Relaxed structures from a DFT study of interstitial C in GaAs (F-43m)

They can include metastable forms and reference structures, such as a clean host or a free molecule. Learned potentials proposed many of the starting structures, and made any amorphous part.

A periodic cell (As64CGa64, atomic moments summing to 1.1 μB), relaxed in r2SCAN:
129
Lattice="-11.336 0 11.336 0 11.336 11.336 -11.336 11.336 0" pbc="T T T"
Ga -8.5 8.5 0
Ga -0.02 2.826 2.835
Ga -11.326 8.503 2.841
Ga -5.67 8.503 2.837
Ga -2.874 5.655 2.854
As -4.289 4.245 4.279
As -7.087 7.083 4.254
As -9.913 9.924 4.255
As -12.769 12.748 4.254
Ga -2.848 2.831 5.673
Ga -8.479 2.873 5.721
Ga -5.703 5.669 5.706
Ga -8.51 8.488 5.666
Ga -11.35 11.332 5.664
Ga -8.504 14.164 5.66
As -9.992 7.111 7.046
As -4.154 7.073 7.005
As -12.808 9.938 7.058
As -7.089 9.923 7.075
As -9.916 12.741 7.074
As -15.618 12.768 7.087
As -12.738 15.572 7.075
As -7.149 4.361 7.208
Ga -5.413 8.67 8.318
Ga -5.695 2.862 8.509
Ga -11.398 8.524 8.469
Ga -14.2 11.349 8.498
Ga -8.51 11.332 8.511
Ga -11.323 14.159 8.498
Ga -5.669 14.162 8.495
Ga -14.133 16.997 8.502
Ga -8.497 17 8.501
Ga -8.736 5.754 8.619
As -10.018 4.187 9.949
As -12.766 7.08 9.916
As -15.596 9.919 9.922
As -10.005 9.958 9.883
As -4.149 9.99 9.911
As -12.74 12.733 9.903
As -7.086 12.744 9.914
As -18.424 12.753 9.918
As -15.483 15.5 9.912
As -9.911 15.578 9.917
As -12.726 18.414 9.92
C -8.111 7.027 9.971
As -6.273 7.152 9.97
Ga -8.766 8.373 11.237
Ga -8.513 2.832 11.322
Ga -14.179 8.496 11.335
Ga -22.663 11.338 11.34
Ga -17.007 11.338 11.338
Ga -11.356 11.346 11.342
Ga -5.702 11.282 11.32
Ga -2.876 14.14 11.34
Ga -8.5 14.159 11.338
Ga -11.319 16.991 11.345
Ga -5.673 16.998 11.337
Ga -14.135 19.832 11.335
Ga -11.408 5.626 11.363
Ga -14.104 14.116 11.354
Ga -16.734 16.845 11.487
As -7.155 9.784 12.629
As -4.29 12.713 12.75
As -18.426 15.601 12.734
As -12.818 4.217 12.776
As -10.029 7.04 12.814
As -15.597 7.082 12.756
As -18.423 9.919 12.755
As -12.767 9.918 12.753
As -9.906 12.73 12.751
As -21.254 12.758 12.76
As -15.585 12.752 12.755
As -12.719 15.566 12.77
As -7.085 15.579 12.757
As -15.475 18.413 12.836
As -9.912 18.421 12.758
As -12.74 21.258 12.76
Ga -5.696 8.485 14.127
Ga -8.476 11.273 14.121
Ga -8.512 5.677 14.168
Ga -11.375 8.503 14.195
Ga -19.838 11.339 14.17
Ga -14.171 11.339 14.172
Ga -2.846 11.327 14.168
Ga -11.302 14.149 14.184
Ga -5.683 14.149 14.181
Ga -17.01 14.178 14.159
Ga -14.097 16.983 14.226
Ga -8.502 16.997 14.175
As -12.752 7.06 15.579
As -15.584 9.92 15.584
As -9.917 9.909 15.574
As -12.746 12.75 15.587
As -7.113 12.744 15.589
As -18.417 12.757 15.578
As -21.256 15.574 15.575
As -15.582 15.582 15.582
As -9.907 15.582 15.603
As -18.422 18.415 15.583
As -12.732 18.431 15.609
As -15.62 21.245 15.559
Ga -14.113 8.515 16.956
Ga -8.502 8.501 16.999
Ga -17.004 11.344 16.993
Ga -11.31 11.343 16.991
Ga -5.678 11.338 16.993
Ga -14.172 14.164 16.998
Ga -22.662 16.995 16.998
Ga -17.005 16.995 16.998
Ga -11.348 16.992 16.995
Ga -14.201 19.836 16.983
As -12.724 9.926 18.407
As -15.581 12.749 18.416
As -9.916 12.76 18.426
As -18.424 15.579 18.415
As -12.765 15.583 18.415
As -21.249 18.414 18.416
As -15.596 18.414 18.416
As -18.42 21.252 18.419
Ga -8.502 11.335 19.834
Ga -14.106 11.381 19.82
Ga -11.371 14.145 19.829
Ga -14.179 16.999 19.836
Ga -22.658 19.839 19.832
Ga -17.006 19.835 19.837
As -12.746 12.76 21.272
As -15.597 15.579 21.252
As -18.42 18.418 21.255
As -21.25 21.256 21.257

A periodic cell (As64CGa64, charge -2), relaxed in r2SCAN:
129
Lattice="-11.336 0 11.336 0 11.336 11.336 -11.336 11.336 0" pbc="T T T"
Ga -11.327 11.416 0.369
Ga -11.211 13.855 2.716
Ga -8.865 11.415 2.841
As -4.214 4.242 4.224
As -7.068 7.073 4.233
As -12.75 12.711 4.25
As -9.972 9.819 4.32
Ga -5.635 5.677 5.623
Ga -14.117 14.148 5.615
Ga -8.494 2.83 5.684
Ga -8.491 8.473 5.658
Ga -11.378 11.281 5.683
As -7.046 4.28 7.042
As -15.503 12.72 7.001
As -12.725 15.577 7.048
As -9.92 7.093 7.053
As -4.225 7.089 7.06
As -12.785 9.887 7.122
As -7.085 9.917 7.06
As -9.929 12.733 7.059
Ga -5.5 2.884 8.338
Ga -8.469 5.735 8.432
Ga -11.34 8.475 8.507
Ga -5.635 8.529 8.47
Ga -14.2 11.308 8.534
Ga -8.508 11.33 8.483
Ga -5.659 14.143 8.496
Ga -11.331 14.153 8.484
Ga -14.122 17.014 8.47
Ga -8.501 16.998 8.504
Ga -11.308 2.811 8.564
Ga -19.846 11.389 8.619
As -18.22 12.872 9.712
As -9.906 4.388 9.826
As -12.764 7.072 9.929
As -7.054 7.12 9.886
As -9.919 9.91 9.911
As -4.226 9.918 9.919
As -12.758 12.747 9.915
As -7.086 12.733 9.92
As -15.542 15.618 9.882
As -9.926 15.574 9.919
As -12.732 18.411 9.903
As -15.643 9.928 9.964
Ga -8.23 3.181 11.057
Ga -14.139 2.831 11.341
Ga -11.338 5.665 11.344
Ga -5.597 5.738 11.303
Ga -19.845 8.542 11.35
Ga -14.192 8.497 11.326
Ga -8.493 8.499 11.327
Ga -11.344 11.327 11.334
Ga -5.649 11.33 11.342
Ga -17.128 11.391 11.348
Ga -14.185 14.166 11.328
Ga -8.501 14.162 11.335
Ga -11.338 16.998 11.346
Ga -5.667 16.997 11.336
Ga -14.157 19.811 11.326
As -20.252 12.478 11.786
As -15.619 12.755 12.739
As -18.33 15.726 12.732
As -12.649 4.154 12.767
As -15.556 7.046 12.756
As -9.916 7.091 12.75
As -12.766 9.916 12.751
As -7.077 9.911 12.754
As -18.509 9.971 12.829
As -9.92 12.742 12.755
As -4.224 12.732 12.763
As -12.762 15.572 12.756
As -7.084 15.574 12.76
As -15.552 18.431 12.754
As -9.922 18.414 12.758
As -12.817 21.16 12.805
C -21.684 12.348 13.188
Ga -14.096 5.614 14.129
Ga -17.036 8.489 14.099
Ga -17.072 14.147 14.136
Ga -8.508 5.665 14.17
Ga -11.336 8.505 14.169
Ga -14.198 11.338 14.162
Ga -8.5 11.327 14.178
Ga -11.344 14.157 14.178
Ga -5.65 14.154 14.165
Ga -14.197 16.965 14.187
Ga -8.511 16.997 14.173
Ga -17.007 19.812 14.175
Ga -11.376 19.772 14.209
Ga -14.184 22.618 14.211
As -18.525 12.722 15.513
As -21.264 15.493 15.487
As -12.74 7.071 15.578
As -15.606 9.892 15.557
As -9.918 9.915 15.598
As -12.759 12.736 15.593
As -7.081 12.748 15.592
As -15.628 15.543 15.585
As -9.922 15.572 15.597
As -18.431 18.409 15.597
As -12.789 18.364 15.622
As -15.621 21.224 15.619
Ga -17.04 11.34 16.94
Ga -22.627 16.952 16.934
Ga -14.152 8.52 16.988
Ga -11.329 11.337 17.031
Ga -19.839 14.169 16.977
Ga -14.182 14.157 17.012
Ga -17.016 16.981 17.012
Ga -11.352 16.967 17.029
Ga -19.828 19.833 17.025
Ga -14.195 19.805 17.03
Ga -17.034 22.645 17.033
As -12.723 9.893 18.441
As -15.581 12.712 18.418
As -18.429 15.562 18.431
As -21.255 18.385 18.395
As -15.614 18.397 18.447
As -9.906 12.755 18.451
As -12.753 15.544 18.457
As -18.462 21.263 18.474
Ga -14.178 16.981 19.849
Ga -14.101 11.341 19.879
Ga -22.598 19.832 19.875
Ga -17.026 19.834 19.861
As -15.592 15.56 21.265
As -18.444 18.416 21.28
As -21.322 21.314 21.35
As -12.671 12.721 21.364

A periodic cell (As64CGa64, charge -1, atomic moments summing to 0.5 μB), relaxed in r2SCAN:
129
Lattice="-11.336 0 11.336 0 11.336 11.336 -11.336 11.336 0" pbc="T T T"
Ga -11.367 11.327 0.358
Ga -11.205 13.855 2.7
Ga -8.858 11.329 2.858
As -4.214 4.247 4.216
As -7.066 7.086 4.22
As -12.743 12.716 4.238
As -9.999 9.808 4.34
Ga -5.63 5.685 5.612
Ga -14.109 14.164 5.604
Ga -8.481 2.837 5.668
Ga -8.478 8.475 5.662
Ga -11.385 11.3 5.694
As -7.039 4.285 7.031
As -9.919 7.097 7.049
As -15.493 12.733 6.989
As -12.719 15.582 7.046
As -4.225 7.09 7.056
As -12.781 9.888 7.116
As -7.078 9.924 7.059
As -9.923 12.736 7.062
Ga -5.494 2.893 8.327
Ga -8.458 5.738 8.418
Ga -2.779 5.686 8.462
Ga -11.333 8.481 8.503
Ga -5.634 8.527 8.466
Ga -14.188 11.322 8.515
Ga -8.503 11.331 8.484
Ga -5.66 14.149 8.493
Ga -11.327 14.158 8.482
Ga -8.501 16.998 8.498
Ga -11.303 2.799 8.553
Ga -19.822 11.38 8.569
As -18.211 12.872 9.711
As -9.898 4.383 9.81
As -12.753 7.073 9.923
As -7.049 7.116 9.882
As -15.615 9.92 9.937
As -9.915 9.911 9.908
As -4.227 9.924 9.909
As -12.751 12.747 9.906
As -7.082 12.736 9.916
As -15.533 15.62 9.871
As -9.921 15.576 9.914
As -12.724 18.422 9.901
Ga -8.191 3.221 11.038
Ga -14.14 2.827 11.334
Ga -11.329 5.661 11.339
Ga -5.582 5.739 11.289
Ga -19.843 8.543 11.339
Ga -14.179 8.495 11.326
Ga -8.486 8.5 11.319
Ga -11.333 11.331 11.327
Ga -5.652 11.329 11.336
Ga -17.065 11.378 11.316
Ga -14.17 14.173 11.314
Ga -8.496 14.164 11.33
Ga -11.333 16.999 11.337
Ga -5.666 16.998 11.334
Ga -14.168 19.812 11.311
As -20.28 12.507 11.773
As -9.906 7.088 12.739
As -12.753 9.917 12.742
As -7.076 9.91 12.749
As -9.914 12.745 12.748
As -15.595 12.757 12.729
As -12.757 15.576 12.748
As -18.305 15.724 12.74
As -12.65 4.153 12.756
As -15.565 7.06 12.752
As -18.498 9.991 12.794
As -4.232 12.736 12.755
As -7.082 15.576 12.755
As -15.552 18.434 12.753
As -9.919 18.417 12.751
As -12.846 21.142 12.833
C -21.644 12.338 13.133
Ga -14.098 5.62 14.127
Ga -17.026 8.521 14.112
Ga -17.048 14.138 14.141
Ga -8.505 5.663 14.165
Ga -11.325 8.504 14.157
Ga -14.177 11.341 14.156
Ga -8.494 11.331 14.168
Ga -11.332 14.165 14.167
Ga -5.651 14.158 14.161
Ga -14.193 16.964 14.176
Ga -8.504 17 14.165
Ga -17.007 19.818 14.167
Ga -11.378 19.752 14.211
Ga -14.201 22.636 14.217
As -18.528 12.711 15.501
As -21.259 15.488 15.481
As -12.732 7.074 15.565
As -15.589 9.908 15.559
As -9.91 9.916 15.586
As -12.749 12.75 15.582
As -7.074 12.747 15.585
As -15.619 15.545 15.583
As -9.914 15.577 15.59
As -18.426 18.41 15.59
As -12.791 18.352 15.626
As -15.621 21.224 15.615
Ga -17.035 11.344 16.939
Ga -22.63 16.956 16.931
Ga -14.148 8.511 16.981
Ga -11.322 11.341 17.01
Ga -19.837 14.164 16.973
Ga -14.172 14.159 17.011
Ga -17.013 16.983 17.006
Ga -11.342 16.962 17.029
Ga -19.828 19.834 17.015
Ga -14.191 19.808 17.023
Ga -17.02 22.658 17.023
As -12.726 9.909 18.42
As -15.582 12.722 18.413
As -9.895 12.757 18.429
As -18.428 15.564 18.42
As -21.254 18.397 18.397
As -15.604 18.395 18.438
As -12.745 15.543 18.459
As -18.441 21.259 18.454
Ga -14.172 16.982 19.849
Ga -14.108 11.344 19.865
Ga -17.017 19.827 19.85
Ga -22.617 19.856 19.858
As -15.588 15.563 21.262
As -18.438 18.418 21.27
As -21.302 21.325 21.332
As -12.672 12.708 21.361

A periodic cell (As64CGa64, charge +1, atomic moments summing to 0.5 μB), relaxed in r2SCAN:
129
Lattice="-11.336 0 11.336 0 11.336 11.336 -11.336 11.336 0" pbc="T T T"
Ga -2.847 0.03 2.84
Ga -5.679 2.847 2.843
Ga -2.845 5.658 2.833
Ga -8.425 5.831 2.818
Ga -11.338 8.572 2.835
As -4.26 4.255 4.261
As -7.038 7.172 4.279
As -9.915 9.968 4.256
As -12.756 12.77 4.255
Ga -5.681 0.016 5.685
Ga -2.841 2.839 5.675
Ga -5.667 5.684 5.67
Ga -11.354 5.831 5.749
Ga -2.833 8.489 5.668
Ga -14.192 8.555 5.69
Ga -8.492 8.572 5.68
Ga -11.341 11.365 5.682
Ga -11.335 16.995 5.68
As -7.095 4.267 7.077
As -4.259 7.096 7.093
As -9.892 7.172 7.134
As -12.759 9.952 7.101
As -7.071 9.976 7.101
As -15.596 12.768 7.094
As -9.92 12.78 7.095
As -12.762 15.59 7.095
Ga -8.486 0.014 8.492
Ga -11.327 2.846 8.492
Ga -5.67 2.86 8.501
Ga -8.502 5.684 8.505
Ga -2.836 5.684 8.501
Ga -17.004 8.498 8.505
Ga -11.355 8.532 8.519
Ga -5.669 8.531 8.501
Ga -14.187 11.352 8.515
Ga -8.509 11.371 8.521
Ga -11.346 14.183 8.515
Ga -5.668 14.171 8.503
Ga -8.496 16.983 8.534
As -9.911 4.254 9.912
As -12.751 7.056 9.89
As -7.077 7.097 9.91
As -15.587 9.91 9.919
As -9.906 9.909 9.912
As -4.269 9.976 9.902
As -18.412 12.769 9.909
As -12.751 12.757 9.938
As -15.579 15.601 9.927
As -12.781 18.509 9.871
As -7.153 12.796 9.987
As -9.955 15.599 9.961
Ga -11.332 0.031 11.325
Ga -14.171 2.85 11.336
Ga -8.496 2.839 11.331
Ga -11.336 5.66 11.327
Ga -5.67 5.684 11.334
Ga -14.209 8.422 11.299
Ga -8.504 8.488 11.338
Ga -19.818 8.555 11.316
Ga -2.847 8.573 11.325
Ga -11.412 11.217 11.293
Ga -16.992 11.351 11.32
Ga -5.687 11.371 11.342
Ga -14.16 14.177 11.347
Ga -5.698 16.982 11.331
Ga -11.32 17.168 11.256
Ga -8.645 14.17 11.48
As -12.884 15.886 12.624
As -9.911 7.063 12.748
As -12.786 9.804 12.721
As -7.079 9.909 12.74
As -18.406 9.952 12.748
As -18.412 15.591 12.744
As -15.637 18.509 12.726
As -9.911 18.508 12.744
As -12.759 21.304 12.748
As -12.751 4.256 12.754
As -15.618 7.055 12.755
As -21.252 12.77 12.752
As -15.57 12.756 12.755
As -4.261 12.778 12.754
As -7.126 15.6 12.79
As -10.061 12.482 12.898
Ga -14.214 11.217 14.095
Ga -11.336 2.842 14.172
Ga -11.335 8.449 14.174
Ga -16.988 8.532 14.152
Ga -5.685 8.533 14.19
Ga -8.455 11.217 14.247
Ga -19.826 11.365 14.166
C -11.336 13.136 14.17
Ga -16.993 14.182 14.162
Ga -11.34 15.025 14.169
Ga -19.827 16.994 14.173
Ga -14.251 17.169 14.188
As -12.608 12.48 15.445
As -12.761 7.062 15.596
As -9.883 9.805 15.622
As -15.593 9.91 15.601
As -18.411 12.778 15.587
As -7.101 12.758 15.586
As -21.256 15.592 15.588
As -15.548 15.6 15.551
As -18.39 18.392 15.587
As -12.763 18.508 15.598
As -15.602 21.289 15.593
As -9.793 15.883 15.716
Ga -14.027 14.171 16.86
Ga -16.986 11.371 16.999
Ga -19.836 14.186 17.006
Ga -8.514 14.177 16.993
Ga -16.974 16.985 17.011
Ga -19.798 19.759 17.045
Ga -11.259 11.216 17.051
As -12.767 9.91 18.429
As -15.519 12.798 18.352
As -9.92 12.756 18.405
As -18.414 15.589 18.427
As -12.717 15.598 18.382
As -15.584 18.427 18.418
As -18.418 21.246 18.424
As -21.254 18.391 18.453
Ga -11.318 8.532 19.821
Ga -14.166 11.372 19.82
Ga -14.175 16.985 19.809
As -12.753 12.779 21.247
As -15.591 15.588 21.249
As -21.252 21.288 21.241
As -18.425 18.425 21.262

A periodic cell (As27CGa27, charge -2), relaxed in r2SCAN:
55
Lattice="-8.502 0 8.502 0 8.502 8.502 -8.502 8.502 0" pbc="T T T"
Ga -2.823 5.566 2.815
As -9.86 9.778 4.089
As -4.25 4.125 4.226
As -7.047 6.999 4.195
As -12.457 8.247 5.284
Ga -11.603 10.811 5.465
Ga -5.638 5.593 5.637
Ga -8.487 8.433 5.603
Ga -2.82 8.452 5.641
Ga -8.544 14.048 5.643
Ga -6.045 0.285 6.013
As -10.027 12.505 6.871
As -9.931 7.013 7.005
As -7.048 9.846 7.018
As -7.093 4.264 7.101
As -4.227 7.024 7.059
As -12.939 10.107 7.418
Ga -11.416 8.437 8.375
Ga -8.531 11.267 8.387
Ga -11.267 14.021 8.367
Ga -8.473 5.72 8.497
Ga -5.641 8.477 8.497
Ga -5.742 3.047 8.736
As -9.93 9.828 9.827
As -7.03 12.618 9.806
As -9.82 15.439 9.773
As -9.851 4.215 9.907
As -12.738 6.993 9.882
As -4.17 9.8 9.946
As -15.567 9.903 9.942
As -6.983 7.072 10.002
As -12.687 12.852 10.002
Ga -8.403 14.057 11.225
Ga -14.132 8.441 11.3
Ga -8.511 8.473 11.309
Ga -5.662 11.219 11.309
Ga -11.285 11.274 11.257
Ga -11.289 16.619 11.257
Ga -16.912 11.321 11.37
Ga -13.816 14.411 11.529
C -12.311 15.339 12.424
As -9.919 7.023 12.722
As -12.717 9.881 12.71
As -9.846 12.691 12.654
As -15.455 12.838 12.723
As -7.206 9.958 12.761
Ga -11.357 14.202 13.804
Ga -14.146 11.313 14.133
Ga -8.546 11.371 14.174
As -12.677 12.771 15.457
As -9.916 9.893 15.573
As -15.689 15.499 15.622
Ga -14.129 14.107 16.92
Ga -11.324 11.323 16.996
Ga -16.992 16.989 16.999

A periodic cell (As27CGa27, charge -1, atomic moments summing to 0.5 μB), relaxed in r2SCAN:
55
Lattice="-8.502 0 8.502 0 8.502 8.502 -8.502 8.502 0" pbc="T T T"
Ga -2.826 2.824 0.012
Ga -5.63 2.825 2.817
Ga -0.13 2.912 2.95
As -4.309 4.382 4.177
As -7.028 7.058 4.184
C -9.937 10.858 4.245
As -10.458 9.128 4.754
Ga -2.654 3.23 5.485
Ga -8.467 2.845 5.649
Ga -14.053 8.54 5.628
Ga -5.695 11.332 5.646
Ga -5.69 5.687 5.675
Ga -8.45 8.28 5.687
As -12.598 10.044 6.928
As -7.122 9.875 7.028
As -7.055 4.231 7.1
As -4.249 7.107 7.068
As -9.851 12.89 7.135
As -9.877 6.945 7.152
Ga -11.304 8.534 8.38
Ga -8.464 0.045 8.496
Ga -8.484 5.588 8.542
Ga -14.151 5.681 8.473
Ga -2.854 5.689 8.508
Ga -5.675 8.515 8.487
Ga -14.137 11.234 8.47
Ga -8.498 11.329 8.455
As -12.755 7.176 9.835
As -9.86 15.55 9.848
As -9.948 4.27 9.921
As -7.08 7.071 9.904
As -9.909 9.923 9.878
As -4.212 9.869 9.938
As -12.771 12.737 9.888
As -7.048 12.726 9.874
As -15.667 10 9.983
Ga -11.361 5.758 11.263
Ga -14.178 8.549 11.281
Ga -8.485 8.518 11.307
Ga -11.324 11.349 11.298
Ga -14.222 14.091 11.311
Ga -8.47 14.14 11.296
Ga -11.378 16.767 11.256
As -9.912 7.116 12.73
As -12.751 9.939 12.727
As -7.05 9.921 12.734
As -9.893 12.743 12.725
As -12.831 15.448 12.706
As -15.61 12.777 12.768
Ga -11.328 8.528 14.148
Ga -8.444 5.767 14.183
Ga -11.333 14.135 14.159
As -9.903 9.937 15.571
As -12.757 12.716 15.583
As -15.509 15.679 15.579

A periodic cell (As64CGa64, charge -1, atomic moments summing to 0.5 μB), relaxed in r2SCAN:
129
Lattice="-11.336 0 11.336 0 11.336 11.336 -11.336 11.336 0" pbc="T T T"
Ga -2.824 2.818 0.023
Ga -5.638 2.811 2.841
Ga -5.687 8.516 2.829
Ga -8.525 11.346 2.82
Ga -0.137 2.954 2.975
As -4.33 4.374 4.204
As -7.086 7.074 4.241
As -9.835 9.817 4.214
C -12.774 13.736 4.278
As -13.232 11.963 4.726
Ga -2.692 3.203 5.531
Ga -16.905 11.36 5.648
Ga -8.481 2.823 5.671
Ga -5.707 5.696 5.686
Ga -8.475 8.449 5.677
Ga -2.834 8.498 5.668
Ga -11.255 11.081 5.693
Ga -5.678 11.331 5.668
Ga -8.525 14.155 5.657
As -15.45 12.865 6.949
As -9.956 12.707 7.034
As -7.072 4.233 7.099
As -9.906 7.048 7.101
As -4.259 7.095 7.094
As -7.092 9.907 7.083
As -12.723 9.782 7.163
As -12.703 15.712 7.168
Ga -14.15 11.36 8.405
Ga -11.33 2.825 8.508
Ga -8.492 5.632 8.512
Ga -2.851 5.697 8.542
Ga -16.996 8.508 8.494
Ga -5.679 8.501 8.511
Ga -19.811 11.338 8.509
Ga -8.525 11.33 8.483
Ga -2.835 11.33 8.512
Ga -16.959 14.105 8.459
Ga -11.343 14.146 8.475
Ga -5.681 14.148 8.515
Ga -11.33 8.411 8.563
As -9.924 4.239 9.939
As -7.089 7.07 9.923
As -9.92 9.899 9.914
As -4.251 9.905 9.924
As -15.574 9.961 9.87
As -12.755 12.739 9.9
As -7.092 12.718 9.924
As -18.44 12.781 9.939
As -15.599 15.57 9.908
As -9.911 15.56 9.893
As -12.742 18.411 9.92
As -12.77 7.046 9.95
Ga -16.999 5.667 11.332
Ga -11.343 5.663 11.344
Ga -14.178 8.536 11.301
Ga -8.501 8.501 11.335
Ga -17.012 11.338 11.311
Ga -11.333 11.33 11.322
Ga -14.171 14.161 11.319
Ga -8.493 14.163 11.327
Ga -17.014 16.968 11.326
Ga -11.324 16.975 11.317
Ga -14.179 19.784 11.308
Ga -22.659 11.347 11.357
Ga -5.651 11.329 11.356
Ga -19.901 14.139 11.399
As -12.77 4.292 12.732
As -15.603 7.136 12.719
As -9.916 7.084 12.75
As -18.431 9.936 12.742
As -12.752 9.921 12.746
As -15.591 12.745 12.743
As -9.91 12.743 12.745
As -12.75 15.572 12.742
As -7.058 15.558 12.746
As -15.602 18.384 12.74
As -9.896 18.38 12.733
As -12.714 21.15 12.666
As -7.079 9.898 12.753
As -4.202 12.704 12.788
As -18.441 15.575 12.759
As -21.371 12.793 12.868
Ga -14.192 5.72 14.125
Ga -14.193 22.415 14.083
Ga -11.333 8.502 14.167
Ga -14.173 11.333 14.165
Ga -8.487 11.33 14.168
Ga -17.011 14.161 14.164
Ga -11.329 14.16 14.163
Ga -19.845 17.001 14.177
Ga -14.169 16.988 14.162
Ga -8.483 16.973 14.16
Ga -17.064 19.747 14.164
Ga -11.316 19.787 14.151
As -12.75 7.089 15.583
As -15.592 9.917 15.588
As -9.911 9.921 15.586
As -18.429 12.744 15.58
As -12.75 12.747 15.585
As -7.063 12.739 15.588
As -21.233 15.631 15.605
As -15.592 15.575 15.585
As -9.906 15.568 15.586
As -18.451 18.383 15.605
As -12.746 18.396 15.582
As -15.664 21.119 15.555
Ga -11.332 11.332 17.008
Ga -14.171 14.163 17.005
Ga -17.018 16.976 17.014
Ga -11.326 16.986 17.003
Ga -22.627 17.058 17.027
Ga -14.176 19.8 17.01
Ga -19.802 19.874 17.012
As -12.754 9.916 18.428
As -15.59 12.745 18.424
As -9.91 12.744 18.424
As -18.435 15.555 18.427
As -12.751 15.575 18.425
As -15.596 18.387 18.43
As -21.22 18.473 18.437
As -18.371 21.297 18.408
Ga -19.833 17.004 19.834
Ga -14.179 16.977 19.853
Ga -22.665 19.853 19.858
As -18.413 18.42 21.248
As -12.747 12.745 21.262
As -15.592 15.555 21.269
As -21.242 21.273 21.265
Ga -19.833 19.832 22.668

A periodic cell (As27CGa27, charge -1, atomic moments summing to 0.6 μB), relaxed in r2SCAN:
55
Lattice="-8.502 0 8.502 0 8.502 8.502 -8.502 8.502 0" pbc="T T T"
Ga -5.863 3.684 2.665
Ga -0.06 2.835 2.845
Ga -8.674 5.859 2.83
As -4.249 4.323 4.274
As -7.135 7.143 4.252
As -9.984 9.934 4.277
Ga -5.714 5.7 5.649
Ga -8.548 8.534 5.71
Ga -2.849 8.5 5.672
Ga -5.691 11.323 5.701
Ga -11.278 11.426 5.751
Ga -8.585 14.082 5.755
As -7.112 4.203 7.012
As -4.197 6.978 7.037
As -12.752 9.931 7.043
As -9.939 7.049 7.086
As -7.02 9.831 7.143
As -9.745 12.594 7.279
Ga -14.201 5.856 8.356
Ga -5.65 8.26 8.41
Ga -11.267 14.08 8.44
Ga -5.679 2.835 8.467
Ga -8.562 5.552 8.469
Ga -11.314 8.534 8.477
Ga -3 11.219 8.584
Ga -7.686 10.718 9.334
As -7.425 13.157 9.607
As -10.02 4.202 9.914
As -7.138 6.947 9.887
As -12.776 7.146 9.89
As -15.635 9.95 9.893
As -12.738 12.724 9.892
As -10.062 15.708 9.867
As -4.525 9.736 9.964
As -9.88 9.834 9.999
C -6.242 10.311 10.777
Ga -11.379 5.703 11.311
Ga -14.209 8.55 11.319
Ga -11.32 11.324 11.331
Ga -14.194 14.092 11.332
Ga -8.614 8.265 11.37
Ga -2.944 8.525 11.38
As -7.061 9.741 12.498
As -9.901 12.752 12.734
As -9.987 6.981 12.823
As -12.768 9.928 12.755
As -15.636 12.723 12.788
As -12.764 15.503 12.764
Ga -8.442 11.218 14.033
Ga -5.649 8.526 14.081
Ga -11.341 14.102 14.187
As -15.662 15.707 15.464
As -9.982 9.995 15.55
As -12.799 12.754 15.627
Ga -8.574 8.57 16.953

A periodic cell (As27CGa27, charge -1, atomic moments summing to 0.5 μB), relaxed in r2SCAN:
55
Lattice="-8.502 0 8.502 0 8.502 8.502 -8.502 8.502 0" pbc="T T T"
Ga -5.687 5.685 0.005
Ga -0.041 2.821 2.812
Ga -5.695 8.494 2.833
Ga -8.516 5.638 2.878
As -4.247 4.259 4.243
As -9.942 9.854 4.196
As -7.044 7.023 4.262
Ga -2.829 2.801 5.616
Ga -8.479 8.481 5.611
Ga -5.721 0.078 5.685
Ga -8.561 2.877 5.705
Ga -11.387 5.76 5.742
Ga -5.58 5.715 5.762
Ga -2.895 8.412 5.757
As -6.875 9.811 6.912
As -9.802 12.652 6.968
As -7.11 4.279 7.099
As -9.928 7.136 7.08
As -12.794 9.987 7.102
As -4.036 6.87 7.282
Ga -8.2 11.276 8.206
Ga -5.56 8.395 8.437
Ga -11.362 8.531 8.445
Ga -8.529 5.696 8.503
Ga -2.858 11.326 8.496
Ga -8.581 16.918 8.508
Ga -5.761 2.846 8.558
Ga -10.857 13.237 9.068
As -9.673 9.923 9.539
As -9.946 4.26 9.904
As -12.751 7.12 9.898
As -7.174 7.205 9.887
As -15.662 9.856 9.917
As -4.263 9.896 9.909
As -7.095 12.733 9.883
As -9.981 15.425 9.899
As -13.071 12.861 10.038
C -10.473 11.513 10.071
Ga -11.346 5.686 11.324
Ga -8.57 8.624 11.304
Ga -5.671 11.348 11.319
Ga -11.374 16.919 11.296
Ga -5.872 5.834 11.371
Ga -11.647 11.608 11.593
As -9.945 7.146 12.716
As -15.638 12.763 12.732
As -12.737 9.852 12.766
As -7.141 9.989 12.756
As -12.83 15.633 12.787
As -9.989 12.86 12.892
Ga -8.525 5.71 14.113
Ga -14.108 11.357 14.064
As -9.946 9.896 15.599
As -12.778 12.766 15.589
As -15.61 15.595 15.571
